Relaxed structures: Ti6BSi2

In Ti6BSi2, every Ti atom was replaced by Mg, Ni, Ga or Ta. Each began in the structure of Ti6BSi2, and the atoms and the lattice relaxed within its symmetry.

Ni6BSi2 (P-62m), relaxed in PBE:
{"group": "P-62m", "cell": {"a": 6.131, "c": 2.857}, "sites": [["B", "1a", 0, 0, 0], ["Ni", "3f", 0, 0.61, 0], ["Ni", "3g", 0, 0.2443, 0.5], ["Si", "2d", "1/3", "2/3", 0.5]]}

Mg6BSi2 (P-62m), held on the lattice of Ti6BSi2, relaxed in PBE:
{"group": "P-62m", "cell": {"a": 6.789, "c": 3.316}, "sites": [["B", "1a", 0, 0, 0], ["Mg", "3f", 0, 0.6119, 0], ["Mg", "3g", 0, 0.243, 0.5], ["Si", "2d", "1/3", "2/3", 0.5]]}
